Relaxed structures: La2O3

Shear strain was applied to La2O3 between [11-20] and [1-100]. The strain is the decrease of the right angle between them, in hundredths of a radian. Only the atoms relaxed in the strained cells.

La2O3 (P-3m1), relaxed in r2SCANh (VASP):
{"group": "P-3m1", "cell": {"a": 3.926, "c": 6.113}, "sites": [["La", "2d", "1/3", "2/3", 0.2463], ["O", "1a", 0, 0, 0], ["O", "2d", "1/3", "2/3", 0.6461]]}

La2O3 (P-3m1), +1.8% shear strain between [11-20] and [1-100], relaxed in HSE06 (VASP):
{"group": "P-1", "cell": {"a": 3.887, "b": 3.917, "c": 6.135, "alpha": 90.0, "beta": 90.0, "gamma": 119.22}, "sites": [["La", "2i", 0.3333, 0.6703, 0.7526], ["O", "1a", 0, 0, 0], ["O", "2i", 0.3333, 0.6681, 0.3546]]}

La2O3 (P-3m1), +1.8% shear strain between [11-20] and [1-100], relaxed in PBEsol (Quantum ESPRESSO):
{"group": "P-1", "cell": {"a": 3.871, "b": 3.902, "c": 6.032, "alpha": 90.0, "beta": 90.0, "gamma": 119.22}, "sites": [["La", "2i", 0.3333, 0.6702, 0.7546], ["O", "1a", 0, 0, 0], ["O", "2i", 0.3333, 0.6682, 0.354]]}

La2O3 (P-3m1), +1.8% shear strain between [11-20] and [1-100], relaxed in r2SCAN (VASP):
{"group": "P-1", "cell": {"a": 3.9, "b": 3.931, "c": 6.12, "alpha": 90.0, "beta": 90.0, "gamma": 119.22}, "sites": [["La", "2i", 0.3332, 0.6702, 0.7539], ["O", "1a", 0, 0, 0], ["O", "2i", 0.3333, 0.6682, 0.3538]]}

La2O3 (P-3m1), +1.8% shear strain between [11-20] and [1-100], relaxed in r2SCANh (VASP):
{"group": "P-1", "cell": {"a": 3.895, "b": 3.926, "c": 6.114, "alpha": 90.0, "beta": 90.0, "gamma": 119.22}, "sites": [["La", "2i", 0.3333, 0.6704, 0.7537], ["O", "1a", 0, 0, 0], ["O", "2i", 0.3333, 0.6681, 0.3539]]}

La2O3 (P-3m1), +1.8% shear strain between [11-20] and [1-100], relaxed in WC (SIESTA):
{"group": "P-1", "cell": {"a": 3.886, "b": 3.917, "c": 6.036, "alpha": 90.0, "beta": 90.0, "gamma": 119.22}, "sites": [["La", "2i", 0.3333, 0.6698, 0.7556], ["O", "1a", 0, 0, 0], ["O", "2i", 0.3333, 0.6684, 0.3537]]}

La2O3 (P-3m1), +3.6% shear strain between [11-20] and [1-100], relaxed in HSE06 (VASP):
{"group": "P-1", "cell": {"a": 3.856, "b": 3.918, "c": 6.135, "alpha": 90.0, "beta": 90.0, "gamma": 118.44}, "sites": [["La", "2i", 0.3334, 0.6744, 0.7525], ["O", "1a", 0, 0, 0], ["O", "2i", 0.3331, 0.6693, 0.3545]]}

La2O3 (P-3m1), +3.6% shear strain between [11-20] and [1-100], relaxed in PBEsol (Quantum ESPRESSO):
{"group": "P-1", "cell": {"a": 3.841, "b": 3.902, "c": 6.032, "alpha": 90.0, "beta": 90.0, "gamma": 118.44}, "sites": [["La", "2i", 0.3333, 0.6737, 0.7545], ["O", "1a", 0, 0, 0], ["O", "2i", 0.3331, 0.6697, 0.354]]}

La2O3 (P-3m1), +3.6% shear strain between [11-20] and [1-100], relaxed in r2SCAN (VASP):
{"group": "P-1", "cell": {"a": 3.87, "b": 3.932, "c": 6.12, "alpha": 90.0, "beta": 90.0, "gamma": 118.44}, "sites": [["La", "2i", 0.3335, 0.6739, 0.7538], ["O", "1a", 0, 0, 0], ["O", "2i", 0.333, 0.6695, 0.3538]]}

La2O3 (P-3m1), +3.6% shear strain between [11-20] and [1-100], relaxed in r2SCANh (VASP):
{"group": "P-1", "cell": {"a": 3.865, "b": 3.927, "c": 6.114, "alpha": 90.0, "beta": 90.0, "gamma": 118.44}, "sites": [["La", "2i", 0.3333, 0.6738, 0.7535], ["O", "1a", 0, 0, 0], ["O", "2i", 0.3331, 0.6696, 0.3539]]}

La2O3 (P-3m1), +3.6% shear strain between [11-20] and [1-100], relaxed in WC (SIESTA):
{"group": "P-1", "cell": {"a": 3.856, "b": 3.917, "c": 6.036, "alpha": 90.0, "beta": 90.0, "gamma": 118.44}, "sites": [["La", "2i", 0.3335, 0.6734, 0.7555], ["O", "1a", 0, 0, 0], ["O", "2i", 0.333, 0.6698, 0.3537]]}

La2O3 (P-3m1), +5.4% shear strain between [11-20] and [1-100], relaxed in HSE06 (VASP):
{"group": "P-1", "cell": {"a": 3.826, "b": 3.918, "c": 6.135, "alpha": 90.0, "beta": 90.0, "gamma": 117.66}, "sites": [["La", "2i", 0.3331, 0.6778, 0.7523], ["O", "1a", 0, 0, 0], ["O", "2i", 0.3329, 0.6707, 0.3546]]}

La2O3 (P-3m1), +5.4% shear strain between [11-20] and [1-100], relaxed in PBEsol (Quantum ESPRESSO):
{"group": "P-1", "cell": {"a": 3.811, "b": 3.903, "c": 6.032, "alpha": 90.0, "beta": 90.0, "gamma": 117.66}, "sites": [["La", "2i", 0.3333, 0.6772, 0.7544], ["O", "1a", 0, 0, 0], ["O", "2i", 0.3328, 0.6711, 0.354]]}

La2O3 (P-3m1), +5.4% shear strain between [11-20] and [1-100], relaxed in r2SCAN (VASP):
{"group": "P-1", "cell": {"a": 3.839, "b": 3.932, "c": 6.12, "alpha": 90.0, "beta": 90.0, "gamma": 117.66}, "sites": [["La", "2i", 0.3334, 0.6775, 0.7536], ["O", "1a", 0, 0, 0], ["O", "2i", 0.3328, 0.6709, 0.3539]]}

La2O3 (P-3m1), +5.4% shear strain between [11-20] and [1-100], relaxed in r2SCANh (VASP):
{"group": "P-1", "cell": {"a": 3.835, "b": 3.927, "c": 6.114, "alpha": 90.0, "beta": 90.0, "gamma": 117.66}, "sites": [["La", "2i", 0.3334, 0.6775, 0.7535], ["O", "1a", 0, 0, 0], ["O", "2i", 0.3328, 0.6709, 0.3539]]}

La2O3 (P-3m1), +5.4% shear strain between [11-20] and [1-100], relaxed in WC (SIESTA):
{"group": "P-1", "cell": {"a": 3.826, "b": 3.918, "c": 6.036, "alpha": 90.0, "beta": 90.0, "gamma": 117.66}, "sites": [["La", "2i", 0.3333, 0.6765, 0.7553], ["O", "1a", 0, 0, 0], ["O", "2i", 0.3328, 0.6713, 0.3538]]}
